Relaxed structures: Pt4SeS7

One point defect at a time was put into a sheet of Pt4SeS7: S vacancy (site 3 of 3); Se-on-S antisite (site 3 of 3); Pt vacancy (next to 6 S). The perfect cell has 36 atoms. Its lattice was held, and the atoms relaxed.

A neutral S vacancy (site 3 of 3) in a sheet of Pt4SeS7, 36-atom cell, relaxed in PBE (GPAW):
35
Lattice="-10.7785 6.223 0 0 -12.446 0 0 0 15.6077" pbc="T T F"
Se -3.598 -8.295 6.473
Se -7.181 -2.072 6.473
Se 0 -2.08 6.473
S -1.777 -11.398 6.62
S 0 -8.32 6.62
S -9.001 -5.175 6.62
S -5.383 -5.186 6.637
S -1.799 -5.18 6.637
S -3.596 -2.08 6.637
S -8.979 1.043 6.637
S -5.396 1.037 6.637
S -7.182 4.143 6.637
Pt 0 -12.378 7.81
Pt -1.737 -9.369 7.81
Pt -7.192 -6.22 7.839
Pt 0 -6.23 7.839
Pt -9.041 -3.146 7.81
Pt -3.587 0.003 7.839
Pt -3.583 -6.218 7.855
Pt -5.39 -3.123 7.855
Pt -1.806 -3.105 7.855
Pt -7.196 0.005 7.855
Pt -8.973 3.118 7.855
Pt -5.389 3.1 7.855
S -3.544 -10.371 9.053
S -5.383 -7.264 9.064
S -1.773 -7.303 9.053
S -9.007 -7.218 9.053
S -7.235 -4.148 9.053
S -3.593 -4.149 9.116
S 0 -4.142 9.064
S -9.006 -1.08 9.053
S -5.395 -1.041 9.064
S -1.771 -0.995 9.053
S -7.186 2.074 9.116

A neutral Se-on-S antisite (site 3 of 3) in a sheet of Pt4SeS7, 36-atom cell, relaxed in PBE (GPAW):
36
Lattice="-10.7785 6.223 0 0 -12.446 0 0 0 15.6077" pbc="T T F"
Se -3.598 -8.294 6.442
Se -7.18 -2.071 6.442
Se 0 -2.08 6.442
S -5.391 -5.182 6.612
S -1.799 -5.189 6.612
S -3.589 -2.075 6.612
S -8.98 1.034 6.612
S -5.388 1.041 6.612
S -7.19 4.148 6.612
S -1.778 -11.398 6.657
S 0 -8.318 6.657
S -9 -5.175 6.657
Pt -7.186 -6.223 7.839
Pt -3.597 -6.201 7.831
Pt 0 -6.223 7.839
Pt -5.368 -3.119 7.831
Pt -1.814 -3.126 7.831
Pt -7.182 0.022 7.831
Pt -3.593 0 7.839
Pt -8.965 3.097 7.831
Pt -5.411 3.104 7.831
Pt -1.802 -9.331 7.867
Pt -8.977 -3.108 7.867
Pt 0 -0.006 7.867
S -5.384 -7.263 9.042
S 0 -4.142 9.042
S -5.395 -1.04 9.042
S -1.813 -7.244 9.056
S -7.163 -4.142 9.056
S -3.593 -4.149 9.107
S -1.802 -1.06 9.056
S -8.965 -1.021 9.056
S -7.186 2.074 9.107
S -3.615 2.081 9.056
S -8.977 5.163 9.056
Se 0 -10.372 9.3

A neutral Pt vacancy (next to 6 S) in a sheet of Pt4SeS7, 36-atom cell, relaxed in PBE (GPAW):
35
Lattice="-10.7785 6.223 0 0 -12.446 0 0 0 15.6077" pbc="T T F"
Se -3.6 -8.293 6.459
S -9.202 -5.059 6.502
S -5.17 -5.059 6.502
Se -7.186 -2.083 6.459
S -7.186 3.895 6.502
Se -10.771 4.153 6.459
S -1.793 -11.405 6.628
S -0.002 -8.302 6.628
S -1.8 -5.182 6.628
S -3.591 -2.079 6.628
S -8.977 1.038 6.628
S -5.394 1.038 6.628
Pt -5.431 -9.301 7.847
Pt -1.779 -9.345 7.85
Pt -10.729 -6.204 7.847
Pt -3.643 -6.204 7.847
Pt 0 -6.223 7.844
Pt -8.974 -3.164 7.847
Pt -5.398 -3.164 7.847
Pt -1.814 -3.122 7.85
Pt -7.186 0.021 7.85
Pt -3.593 0 7.844
Pt -8.941 3.145 7.847
S -3.59 -10.365 9.059
S -1.801 -7.266 9.059
S -10.767 -4.155 9.129
S -3.605 -4.155 9.129
S -0.003 -4.142 9.059
S -8.974 -1.038 9.059
S -5.397 -1.038 9.059
S -1.792 -1.043 9.059
S -7.186 2.088 9.129
S -5.179 -7.382 9.165
S -7.186 -3.905 9.165
S -9.193 5.064 9.165
